Relaxed structures: MoN

Hydrostatic pressure was applied to MoN. The atoms and the lattice relaxed at each pressure.

MoN (P63/mmc), at 2.5 GPa, relaxed in PBE:
{"group": "P6_3/mmc", "cell": {"a": 2.85, "c": 5.679}, "sites": [["Mo", "2a", 0, 0, 0], ["N", "2d", "1/3", "2/3", 0.75]]}

MoN (P63/mmc), at 5 GPa, relaxed in PBE:
{"group": "P6_3/mmc", "cell": {"a": 2.843, "c": 5.67}, "sites": [["Mo", "2a", 0, 0, 0], ["N", "2d", "1/3", "2/3", 0.75]]}

MoN (P63/mmc), at 7.5 GPa, relaxed in PBE:
{"group": "P6_3/mmc", "cell": {"a": 2.836, "c": 5.662}, "sites": [["Mo", "2a", 0, 0, 0], ["N", "2d", "1/3", "2/3", 0.75]]}

MoN (P63/mmc), at 10 GPa, relaxed in PBE:
{"group": "P6_3/mmc", "cell": {"a": 2.828, "c": 5.653}, "sites": [["Mo", "2a", 0, 0, 0], ["N", "2d", "1/3", "2/3", 0.75]]}
